Relaxed structures: RuNiAl2

Biaxial strain was applied to RuNiAl2 in the (001) plane. Positive strain is tensile. The atoms and the rest of the lattice relaxed, so that the only stress is the imposed one.

RuNiAl2 (P4/mmm), -1% biaxial strain in the (001) plane, relaxed in PBEsol (VASP):
{"group": "P4/mmm", "cell": {"a": 2.942, "c": 5.721}, "sites": [["Al", "2g", 0, 0, 0.2483], ["Ni", "1c", 0.5, 0.5, 0], ["Ru", "1d", 0.5, 0.5, 0.5]]}

RuNiAl2 (P4/mmm), -2% biaxial strain in the (001) plane, relaxed in PBEsol (VASP):
{"group": "P4/mmm", "cell": {"a": 2.912, "c": 5.769}, "sites": [["Al", "2g", 0, 0, 0.2473], ["Ni", "1c", 0.5, 0.5, 0], ["Ru", "1d", 0.5, 0.5, 0.5]]}

RuNiAl2 (P4/mmm), -3% biaxial strain in the (001) plane, relaxed in PBEsol (VASP):
{"group": "P4/mmm", "cell": {"a": 2.882, "c": 5.823}, "sites": [["Al", "2g", 0, 0, 0.2463], ["Ni", "1c", 0.5, 0.5, 0], ["Ru", "1d", 0.5, 0.5, 0.5]]}

RuNiAl2 (P4/mmm), -3% biaxial strain in the (001) plane, other dimensions held, relaxed in PBEsol (VASP):
{"group": "P4/mmm", "cell": {"a": 2.882, "c": 5.676}, "sites": [["Al", "2g", 0, 0, 0.2459], ["Ni", "1c", 0.5, 0.5, 0], ["Ru", "1d", 0.5, 0.5, 0.5]]}
